Relaxed structures: MnB2

In MnB2, a fraction x of the Mn atoms was replaced by W. Every composition used one cell of 12 atoms with 4 of these sites, and the atoms and the lattice relaxed.

MnB2 (Cmmm), spin-polarized, not the ground state, relaxed in r2SCAN (our DFT code):
{"group": "Cmmm", "cell": {"a": 2.987, "b": 5.176, "c": 3.083}, "sites": [["B", "4j", 0, 0.3334, 0.5], ["Mn", "2a", 0, 0, 0]]}

MnB2 (started in Cmmm), spin-polarized, not the ground state, relaxed in PBEsol (our DFT code):
{"group": "P6/mmm", "cell": {"a": 2.97, "c": 2.878}, "sites": [["B", "2d", "1/3", "2/3", 0.5], ["Mn", "1a", 0, 0, 0]]}

MnB2 (Cmmm), spin-polarized, not the ground state, relaxed in OFR2 (VASP):
{"group": "Cmmm", "cell": {"a": 2.979, "b": 5.159, "c": 2.914}, "sites": [["B", "4j", 0, 0.3333, 0.5], ["Mn", "2a", 0, 0, 0]]}

MnB2 (Cmmm), spin-polarized, not the ground state, relaxed in r2SCAN+rVV10 (our DFT code):
{"group": "Cmmm", "cell": {"a": 2.981, "b": 5.166, "c": 3.027}, "sites": [["B", "4j", 0, 0.3334, 0.5], ["Mn", "2a", 0, 0, 0]]}

MnB2 (Cmmm), spin-polarized, not the ground state, relaxed in HISS (our DFT code) (doubtful):
{"group": "Cmmm", "cell": {"a": 3.035, "b": 5.264, "c": 3.41}, "sites": [["B", "4j", 0, 0.3336, 0.5], ["Mn", "2a", 0, 0, 0]]}

MnB2 (Cmmm), spin-polarized, not the ground state, relaxed in HSE06 (our DFT code) (doubtful):
{"group": "Cmmm", "cell": {"a": 3.032, "b": 5.248, "c": 3.382}, "sites": [["B", "4j", 0, 0.3328, 0.5], ["Mn", "2a", 0, 0, 0]]}

Mn3WB8 (Fmmm), spin-polarized, relaxed in PBEsol (our DFT code):
{"group": "Fmmm", "cell": {"a": 6.003, "b": 6.021, "c": 10.36}, "sites": [["B", "16j", 0.25, 0.25, 0.0852], ["B", "16n", 0.2464, 0, 0.3317], ["Mn", "4b", 0, 0, 0.5], ["Mn", "8c", 0, 0.25, 0.25], ["W", "4a", 0, 0, 0]]}

Mn3WB8 (Fmmm), spin-polarized, relaxed in r2SCAN+rVV10 (our DFT code):
{"group": "Fmmm", "cell": {"a": 6.033, "b": 6.428, "c": 10.364}, "sites": [["B", "16j", 0.25, 0.25, 0.0836], ["B", "16m", 0, 0.2491, 0.3322], ["Mn", "4b", 0, 0, 0.5], ["Mn", "8d", 0.25, 0, 0.25], ["W", "4a", 0, 0, 0]]}

Mn3WB8 (Fmmm), spin-polarized, relaxed in HISS (our DFT code):
{"group": "Fmmm", "cell": {"a": 6.032, "b": 6.709, "c": 10.412}, "sites": [["B", "16j", 0.25, 0.25, 0.0825], ["B", "16m", 0, 0.2499, 0.3338], ["Mn", "4b", 0, 0, 0.5], ["Mn", "8d", 0.25, 0, 0.25], ["W", "4a", 0, 0, 0]]}

MnWB4 (Immm), spin-polarized, relaxed in r2SCAN (our DFT code):
{"group": "Immm", "cell": {"a": 2.998, "b": 5.287, "c": 6.474}, "sites": [["B", "8l", 0, 0.3346, 0.2467], ["Mn", "2c", 0, 0, 0.5], ["W", "2a", 0, 0, 0]]}

MnWB4 (Immm), spin-polarized, relaxed in OFR2 (VASP):
{"group": "Immm", "cell": {"a": 2.997, "b": 5.304, "c": 6.363}, "sites": [["B", "8l", 0, 0.3336, 0.2465], ["Mn", "2c", 0, 0, 0.5], ["W", "2a", 0, 0, 0]]}

MnWB4 (Immm), spin-polarized, relaxed in r2SCAN+rVV10 (our DFT code):
{"group": "Immm", "cell": {"a": 2.995, "b": 5.285, "c": 6.45}, "sites": [["B", "8l", 0, 0.3346, 0.2466], ["Mn", "2c", 0, 0, 0.5], ["W", "2a", 0, 0, 0]]}

MnWB4 (Immm), spin-polarized, relaxed in HISS (our DFT code) (doubtful):
{"group": "Immm", "cell": {"a": 3.002, "b": 5.235, "c": 6.664}, "sites": [["B", "8l", 0, 0.3374, 0.247], ["Mn", "2c", 0, 0, 0.5], ["W", "2a", 0, 0, 0]]}

MnWB4 (Immm), spin-polarized, relaxed in HSE06 (our DFT code):
{"group": "Immm", "cell": {"a": 3.012, "b": 5.26, "c": 6.605}, "sites": [["B", "8l", 0, 0.3365, 0.2474], ["Mn", "2c", 0, 0, 0.5], ["W", "2a", 0, 0, 0]]}

MnW3B8 (Fmmm), spin-polarized, not the ground state, relaxed in PBEsol (our DFT code):
{"group": "Fmmm", "cell": {"a": 6.075, "b": 6.393, "c": 10.494}, "sites": [["B", "16j", 0.25, 0.25, 0.0822], ["B", "16m", 0, 0.2463, 0.3346], ["Mn", "4b", 0, 0, 0.5], ["W", "4a", 0, 0, 0], ["W", "8d", 0.25, 0, 0.25]]}

MnW3B8 (Fmmm), spin-polarized, not the ground state, relaxed in r2SCAN+rVV10 (our DFT code):
{"group": "Fmmm", "cell": {"a": 6.067, "b": 6.499, "c": 10.507}, "sites": [["B", "16j", 0.25, 0.25, 0.0829], ["B", "16m", 0, 0.2466, 0.3343], ["Mn", "4b", 0, 0, 0.5], ["W", "4a", 0, 0, 0], ["W", "8d", 0.25, 0, 0.25]]}

MnW3B8 (Fmmm), spin-polarized, not the ground state, relaxed in HISS (our DFT code):
{"group": "Fmmm", "cell": {"a": 6.048, "b": 6.499, "c": 10.482}, "sites": [["B", "16j", 0.25, 0.25, 0.0835], ["B", "16m", 0, 0.2467, 0.3341], ["Mn", "4b", 0, 0, 0.5], ["W", "4a", 0, 0, 0], ["W", "8d", 0.25, 0, 0.25]]}

WB2 (Cmmm), relaxed in r2SCAN (our DFT code):
{"group": "Cmmm", "cell": {"a": 3.001, "b": 5.203, "c": 3.361}, "sites": [["B", "4j", 0, 0.3336, 0.5], ["W", "2a", 0, 0, 0]]}

WB2 (Cmmm), relaxed in PBEsol (our DFT code):
{"group": "Cmmm", "cell": {"a": 3.007, "b": 5.214, "c": 3.32}, "sites": [["B", "4j", 0, 0.3335, 0.5], ["W", "2a", 0, 0, 0]]}

WB2 (Cmmm), relaxed in OFR2 (VASP):
{"group": "Cmmm", "cell": {"a": 3.007, "b": 5.213, "c": 3.355}, "sites": [["B", "4j", 0, 0.3336, 0.5], ["W", "2a", 0, 0, 0]]}

WB2 (Cmmm), relaxed in r2SCAN+rVV10 (our DFT code):
{"group": "Cmmm", "cell": {"a": 2.998, "b": 5.199, "c": 3.352}, "sites": [["B", "4j", 0, 0.3336, 0.5], ["W", "2a", 0, 0, 0]]}

WB2 (Cmmm), relaxed in HISS (our DFT code):
{"group": "Cmmm", "cell": {"a": 2.976, "b": 5.155, "c": 3.355}, "sites": [["B", "4j", 0, 0.3336, 0.5], ["W", "2a", 0, 0, 0]]}

WB2 (Cmmm), relaxed in HSE06 (our DFT code):
{"group": "Cmmm", "cell": {"a": 2.994, "b": 5.192, "c": 3.349}, "sites": [["B", "4j", 0, 0.3336, 0.5], ["W", "2a", 0, 0, 0]]}
